SrLaAuIn (F-43m)

The starting structure is a calculated one from the Alexandria database (agm001376347).

How was it computed?
We optimised the atoms and lattice with plane-wave r2SCAN in our DFT code, keeping the symmetry. For comparison we relaxed it with PBEsol (our DFT code).

Computing times, on virtual CPUs of a shared AMD EPYC server
Method | k-points | One run
r2SCAN (our DFT code) | 9×9×9 | 39 s on 1 CPU
r2SCAN (VASP) | 9×9×9 | not given
PBEsol (our DFT code) | 9×9×9 | 25 s on 1 CPU
r2SCAN+SOC (our DFT code) | 9×9×9 | 65 s on 1 CPU
r2SCAN-L (VASP) | 9×9×9 | not given
HSE06 (our DFT code) | 7×7×7 | 48 s on 4 CPUs
HSE12s (our DFT code) | 7×7×7 | 45 s on 4 CPUs
One run is the wall time to compute the 4-atom cell from scratch, at fixed geometry with those k-points, plus any analysis of its bands, orbitals and charges, which differs between methods.

The plasma energy is the unscreened one, from the bands' slopes on the Fermi surface, which was sampled on a fine grid of its own, and not on the k-mesh. It is not the plasmon's energy, which is shifted by transitions between bands. Among metals that have been measured, Drude fits to optical data mostly come within 10% of such values for simple and noble metals. They are up to about 40% lower for transition metals and their compounds, and lower still for strongly correlated ones. Spin-orbit coupling can matter with Au: in tests on metals with 5d elements, it lowered the plasma energy by 5% typically and 17% at most. The product ρλ of resistivity and mean free path follows from the Fermi surface alone, which was sampled on a fine grid of its own, and not on the k-mesh. It assumes one mean free path λ for all electrons, and gives neither ρ nor λ by itself. The smaller it is, the less resistivity a thin film's or wire's surfaces add. As a guide to real films it is rough: among metals that have been measured, fits to resistivity against thickness match it for some, and are larger for most, at times tenfold. Spin-orbit coupling can matter with Au: in tests on W and Pt, it raised ρλ by 10 to 25%.

What does the calculation predict?
Method | Formation energy (eV/atom) | Volume per atom (Å³) | Drude plasma energy (mean over directions), in eV | Resistivity times mean free path, ρλ (mean over directions), in 10⁻¹⁶ Ω m²
r2SCAN | −0.651 | 29.59 | 4.45 | 14.8
PBEsol | −0.545 | 28.29 | 4.38 | 14.7

It has no band gap in r2SCAN. It has none in HSE06 or HSE12s either.

What is known of its stability?
At 0 K, PBEsol finds an imaginary vibration in a supercell of 32 atoms, which may only come from too few k-points.

Where are the atoms?
The crystal is cubic (F-43m). Its primitive cell in POSCAR format:
SrLaAuIn
1.0
0 3.8969 3.8969
3.8969 0 3.8969
3.8969 3.8969 0
Sr In La Au
1 1 1 1
Direct
0 0 0
0.25 0.25 0.25
0.5 0.5 0.5
0.75 0.75 0.75